Magnetic moments of Na2EuCP2 (P21/c)

The starting structure is that of Na3BP2 (P21/c), with the Na on one of its sites replaced by Eu, and B replaced by C.

VASP relaxed the atoms and the lattice in PBE+U, with PBE PAW potentials (C, Na_pv, P, Eu), a 520 eV cutoff, Gaussian smearing of 0.1 eV, U = 6 eV on Eu f and 4×3×3 k-points along the computed cell's own vectors. The spins are collinear and spin–orbit coupling is left out, so no moment has an orbital part. An atom's moment is the part within a sphere round it, so the atoms' moments needn't add up to the cell's. In a test, a search of spin orders like the one below ended with antiparallel spins for three in four known antiferromagnets, and with parallel ones for seven in eight ferromagnets.

Computing times, on virtual CPUs of a shared server
Method | k-points | Work | Runs | Total CPU time
PBE+U (VASP) | 4×3×3 | 1 cell of 24 atoms, relaxed | 19 | 39 h
A total includes any relaxation, mostly from another method's geometry, and further runs for band edges, spin states, other properties or references, whose cells and meshes can differ.

The atoms moved far, or the cell changed much in shape, as it relaxed. So its bonds may not be those of the starting structure. The PBE+U formation energy is against the pure elements, each relaxed by the same method, and has no fitted corrections. In a test on known compounds, such values lay typically 0.05 eV per atom from measured enthalpies, and over 0.18 in one case of ten. It doesn't show whether the crystal is stable against other compounds.

The crystal is monoclinic (P21/c). Its 24-atom cell in extended XYZ format, in Å:
24
Lattice="6.7576 0 0.2469 0 10.26 0 -2.8478 0 8.1813" pbc="T T T"
C -0.609 0.809 5.566
C 3.095 5.939 6.953
C 0.815 4.321 1.475
C 4.519 9.451 2.862
Na 2.497 2.748 7.01
Na -0.84 1.239 8.208
Na 0.584 3.891 4.118
Na 3.325 6.369 4.311
Na 3.921 2.382 2.92
Na 1.413 7.512 1.418
Na 4.749 9.021 0.22
Na -0.011 7.878 5.509
P 2.426 4.776 1.977
P 2.908 9.906 2.361
P 1.484 5.484 6.451
P 1.002 0.354 6.068
P -1.575 2.28 5.447
P 4.061 7.41 7.072
P 5.485 7.98 2.981
P -0.151 2.85 1.356
Eu 3.739 9.966 5.281
Eu -1.253 4.836 7.238
Eu 0.171 0.294 3.147
Eu 5.163 5.424 1.19

Spin moments in μB, in the same order of atoms:
PBE+U: −0.03 0.03 0.03 −0.03 0.00 0.00 0.00 0.00 0.00 0.00 0.00 0.00 0.03 −0.03 0.03 −0.03 −0.01 0.01 −0.01 0.01 6.70 −6.70 6.70 −6.70

Net spin moment of the 24-atom cell: PBE+U gives 0.00 μB
Formation energy: PBE+U gives −0.202 eV/atom
Volume: PBE+U gives 23.94 Å³ per atom

In PBE+U the state given has antiparallel spins that cancel, and no gap or one of under 0.1 eV. Its spins started with sizes of 7 μB on Eu. The crystal was first relaxed from a start with parallel spins, and two other patterns of signs were then tried at that geometry. The lower lay 6 meV per atom of Eu below the first state, so it was relaxed in its turn and is the one given. The first had parallel spins, with a net moment of 27.88 μB for this cell. So small a difference leaves the true order open. The relaxation kept the symmetry of the atoms and their starting spins. Any distortions of under 0.02 Å were then averaged out.